Relaxed structures: Hf4VS9Te

One point defect at a time was put into Hf4VS9Te: S vacancy (site 2 of 9); Hf vacancy (site 3 of 4). The perfect cell has 45 atoms. Its lattice was held, and the atoms relaxed.

Hf4VS9Te (P3m1), spin-polarized, relaxed in rVV10:
{"group": "P3m1", "cell": {"a": 3.645, "c": 29.671}, "sites": [["Hf", "1a", 0, 0, 0.2054], ["Hf", "1a", 0, 0, 0.4031], ["Hf", "1a", 0, 0, 0.6008], ["Hf", "1a", 0, 0, 0.7985], ["S", "1b", "1/3", "2/3", 0.1558], ["S", "1b", "1/3", "2/3", 0.3537], ["S", "1b", "1/3", "2/3", 0.5514], ["S", "1b", "1/3", "2/3", 0.7492], ["S", "1b", "1/3", "2/3", 0.9465], ["S", "1c", "2/3", "1/3", 0.2547], ["S", "1c", "2/3", "1/3", 0.4524], ["S", "1c", "2/3", "1/3", 0.6502], ["S", "1c", "2/3", "1/3", 0.8479], ["Te", "1c", "2/3", "1/3", 0.0468], ["V", "1a", 0, 0, 0.9837]]}

Hf4VS9Te (P3m1), spin-polarized, relaxed in r2SCAN+D3(BJ):
{"group": "P3m1", "cell": {"a": 3.609, "c": 29.768}, "sites": [["Hf", "1a", 0, 0, 0.2054], ["Hf", "1a", 0, 0, 0.4031], ["Hf", "1a", 0, 0, 0.6009], ["Hf", "1a", 0, 0, 0.7987], ["S", "1b", "1/3", "2/3", 0.1567], ["S", "1b", "1/3", "2/3", 0.3545], ["S", "1b", "1/3", "2/3", 0.5523], ["S", "1b", "1/3", "2/3", 0.7501], ["S", "1b", "1/3", "2/3", 0.9468], ["S", "1c", "2/3", "1/3", 0.2538], ["S", "1c", "2/3", "1/3", 0.4516], ["S", "1c", "2/3", "1/3", 0.6494], ["S", "1c", "2/3", "1/3", 0.8472], ["Te", "1c", "2/3", "1/3", 0.0459], ["V", "1a", 0, 0, 0.9834]]}

A neutral S vacancy (site 2 of 9) in Hf4VS9Te (P3m1), 45-atom cell, spin-polarized, relaxed in rVV10:
{"group": "P31m", "cell": {"a": 6.314, "c": 29.671}, "sites": [["Hf", "3c", 0, 0.3333, 0.2057], ["Hf", "3c", 0, "1/3", 0.7984], ["Hf", "3c", 0, 0.3336, 0.6005], ["Hf", "3c", 0, 0.3833, 0.4056], ["S", "1a", 0, 0, 0.1562], ["S", "1a", 0, 0, 0.5511], ["S", "1a", 0, 0, 0.7489], ["S", "1a", 0, 0, 0.9466], ["S", "2b", "1/3", "2/3", 0.1563], ["S", "2b", "1/3", "2/3", 0.3517], ["S", "2b", "1/3", "2/3", 0.5507], ["S", "2b", "1/3", "2/3", 0.7489], ["S", "2b", "1/3", "2/3", 0.9466], ["S", "3c", 0, 0.6667, 0.8477], ["S", "3c", 0, 0.6667, 0.6497], ["S", "3c", 0, 0.6674, 0.2554], ["S", "3c", 0, 0.6984, 0.4513], ["Te", "3c", 0, 0.6666, 0.0469], ["V", "3c", 0, 0.3333, 0.9838]]}

A neutral S vacancy (site 2 of 9) in Hf4VS9Te (P3m1), 45-atom cell, spin-polarized, relaxed in r2SCAN+D3(BJ):
{"group": "P31m", "cell": {"a": 6.251, "c": 29.768}, "sites": [["Hf", "3c", 0, 0.3333, 0.2058], ["Hf", "3c", 0, 0.3333, 0.7982], ["Hf", "3c", 0, 0.3335, 0.6005], ["Hf", "3c", 0, 0.3858, 0.4066], ["S", "1a", 0, 0, 0.1573], ["S", "1a", 0, 0, 0.5518], ["S", "1a", 0, 0, 0.7495], ["S", "1a", 0, 0, 0.9436], ["S", "2b", "1/3", "2/3", 0.1573], ["S", "2b", "1/3", "2/3", 0.353], ["S", "2b", "1/3", "2/3", 0.5515], ["S", "2b", "1/3", "2/3", 0.7495], ["S", "2b", "1/3", "2/3", 0.9481], ["S", "3c", 0, 0.6664, 0.8467], ["S", "3c", 0, 0.6666, 0.6489], ["S", "3c", 0, 0.6672, 0.2547], ["S", "3c", 0, 0.7007, 0.4509], ["Te", "3c", 0, 0.669, 0.0461], ["V", "3c", 0, 0.3235, 0.9833]]}

A neutral Hf vacancy (site 3 of 4) in Hf4VS9Te (P3m1), 45-atom cell, spin-polarized, relaxed in rVV10:
44
Lattice="0 6.3141 0 -5.4682 -3.1571 0 0 0 29.6714" pbc="T T T"
Te -1.832 -0.954 1.392
Te -3.653 2.202 1.392
Te -0.008 2.203 1.393
S -1.851 0.94 4.626
S -3.674 4.097 4.626
S -0.028 4.098 4.626
Hf -3.674 -0.115 6.097
Hf -1.851 3.042 6.097
Hf -0.028 6.199 6.097
S -3.674 1.988 7.559
S -0.028 1.988 7.559
S -1.851 5.146 7.559
S -1.863 0.765 10.493
S -3.686 3.922 10.493
S -0.042 3.925 10.495
Hf -3.686 -0.287 11.954
Hf -1.865 2.869 11.957
Hf -0.041 6.024 11.964
S -3.68 1.818 13.426
S -0.041 1.807 13.414
S -1.871 4.976 13.429
S -0.083 3.689 16.086
S -3.771 3.773 16.808
S -1.487 0.543 17.017
Hf -3.852 0.073 17.764
Hf -1.57 3.098 17.897
S -3.935 2.629 18.641
S -1.649 -0.599 18.851
S -5.339 -0.516 19.575
S -3.612 -1.806 22.234
S -5.444 1.363 22.247
S -1.803 1.353 22.233
Hf -5.443 -2.854 23.698
Hf -3.619 0.301 23.705
Hf -1.798 3.457 23.708
S -5.442 -0.754 25.166
S -1.798 -0.751 25.168
S -3.621 2.405 25.168
S -3.652 -1.991 28.086
S -1.83 1.165 28.094
S -0.008 4.321 28.094
V -3.653 0.108 29.19
V -0.002 0.113 29.195
V -1.834 3.269 29.195

A neutral Hf vacancy (site 3 of 4) in Hf4VS9Te (P3m1), 45-atom cell, spin-polarized, relaxed in r2SCAN+D3(BJ):
44
Lattice="0 6.2512 0 -5.4137 -3.1256 0 0 0 29.7684" pbc="T T T"
Te -5.401 -0.926 1.387
Te -1.824 -0.95 1.369
Te -3.593 2.192 1.386
S -1.836 0.927 4.672
S -3.642 4.053 4.673
S -0.032 4.054 4.672
Hf -3.642 -0.117 6.12
Hf -1.837 3.009 6.12
Hf -0.032 6.135 6.121
S -3.641 1.965 7.562
S -0.033 1.966 7.562
S -1.837 5.091 7.562
S -1.857 0.748 10.547
S -3.661 3.873 10.547
S -0.054 3.876 10.549
Hf -3.662 -0.295 11.989
Hf -1.858 2.83 11.993
Hf -0.053 5.954 11.997
S -3.657 1.789 13.44
S -0.052 1.78 13.428
S -1.864 4.916 13.442
S -0.12 3.63 16.161
S -3.733 3.734 16.867
S -1.476 0.535 17.119
Hf -3.83 0.07 17.804
Hf -1.569 3.066 17.977
S -3.924 2.604 18.655
S -1.665 -0.596 18.909
S -5.279 -0.495 19.616
S -3.559 -1.781 22.336
S -1.766 1.347 22.337
S -5.372 1.356 22.349
Hf -5.371 -2.819 23.784
Hf -3.566 0.304 23.786
Hf -1.762 3.43 23.791
S -5.371 -0.739 25.229
S -1.761 -0.736 25.23
S -3.567 2.385 25.229
S -3.591 -1.954 28.101
S -1.788 1.138 28.244
S -0.009 4.306 28.235
V -5.324 -2.967 29.318
V -3.634 0.072 29.263
V -1.855 3.244 29.261
